Crystal record: AuInHf2O6 (P4/mmm)

This crystal was built from CuInHf2O6 (P4/mmm; itself made from PbTiO3 by substitution) by replacing Cu by Au.

Method
We optimised the atoms and lattice with plane-wave PBE in Quantum ESPRESSO, keeping the symmetry. For comparison we relaxed it with the machine-learned potential SevenNet-l3i5 and SCAN (VASP).

Computing times, on virtual CPUs of a shared server
Method | k-points | One run
PBE (Quantum ESPRESSO) | 8×8×4 | 2.2 min on 8 CPUs
SCAN (VASP) | 8×8×4 | not given
SevenNet-l3i5 | n/a | under 1 s on 1 CPU
One run is the wall time to compute the 10-atom cell from scratch, at fixed geometry with those k-points, plus any analysis of its bands, orbitals and charges, which differs between methods.

A machine-learned potential finds that this structure, once disturbed, distorts and gains at least 283 meV per atom.

Structure
The crystal is tetragonal (P4/mmm). Its primitive cell in extended XYZ format, in Å:
10
Lattice="4.0481 0 0 0 4.0481 0 0 0 8.2594" pbc="T T T"
O 0 2.024 1.657
O 2.024 0 1.657
O 2.024 2.024 0
O 0 2.024 6.602
O 2.024 0 6.602
O 2.024 2.024 4.13
Au 0 0 4.13
In 0 0 0
Hf 2.024 2.024 2.036
Hf 2.024 2.024 6.223

Stability
At 0 K, SevenNet-l3i5 finds it unstable, with imaginary vibration at the zone centre (down to 191i cm⁻¹).

Properties
Property | PBE | SevenNet-l3i5 | SCAN
Formation energy (eV/atom) | −2.000 | −2.056 | n/a
Volume per atom (Å³) | 13.53 | 13.58 | 12.94

It has no band gap in PBE, and the states at the Fermi level are mainly O p.